Relaxed structures: Li4Fe4As3Bi

A uniaxial stress strained Li4Fe4As3Bi along [001]. Positive strain is tensile. Indices refer to the conventional cell of the ordered crystal (P4mm). The atoms and the rest of the lattice relaxed, so that the only stress is the imposed one.

Li4Fe4As3Bi (P4mm), -0.8% uniaxial strain along [001], spin-polarized, relaxed in PBEsol (GPAW):
{"group": "P4mm", "cell": {"a": 5.41, "c": 6.17}, "sites": [["As", "1a", 0, 0, 0.7163], ["As", "2c", 0, 0.5, 0.2755], ["Bi", "1b", 0.5, 0.5, 0.7566], ["Fe", "4d", 0.2426, 0.2426, 0.4898], ["Li", "1a", 0, 0, 0.1558], ["Li", "1b", 0.5, 0.5, 0.1999], ["Li", "2c", 0, 0.5, 0.8307]]}

Li4Fe4As3Bi (P4mm), -1.6% uniaxial strain along [001], relaxed in PBEsol (GPAW):
{"group": "P4mm", "cell": {"a": 5.425, "c": 6.12}, "sites": [["As", "1a", 0, 0, 0.7156], ["As", "2c", 0, 0.5, 0.276], ["Bi", "1b", 0.5, 0.5, 0.7567], ["Fe", "4d", 0.2427, 0.2427, 0.4898], ["Li", "1a", 0, 0, 0.1559], ["Li", "1b", 0.5, 0.5, 0.2013], ["Li", "2c", 0, 0.5, 0.8297]]}

Li4Fe4As3Bi (P4mm), -2.4% uniaxial strain along [001], spin-polarized, relaxed in PBEsol (GPAW):
{"group": "P4mm", "cell": {"a": 5.431, "c": 6.071}, "sites": [["As", "1a", 0, 0, 0.7179], ["As", "2c", 0, 0.5, 0.2743], ["Bi", "1b", 0.5, 0.5, 0.7583], ["Fe", "4d", 0.2423, 0.2423, 0.4897], ["Li", "1a", 0, 0, 0.1562], ["Li", "1b", 0.5, 0.5, 0.2026], ["Li", "2c", 0, 0.5, 0.8288]]}

Li4Fe4As3Bi (P4mm), -2.4% uniaxial strain along [001], other dimensions held, spin-polarized, relaxed in PBEsol (GPAW):
{"group": "P4mm", "cell": {"a": 5.401, "c": 6.071}, "sites": [["As", "1a", 0, 0, 0.7195], ["As", "2c", 0, 0.5, 0.2724], ["Bi", "1b", 0.5, 0.5, 0.7598], ["Fe", "4d", 0.2425, 0.2425, 0.4897], ["Li", "1a", 0, 0, 0.1558], ["Li", "1b", 0.5, 0.5, 0.202], ["Li", "2c", 0, 0.5, 0.8296]]}
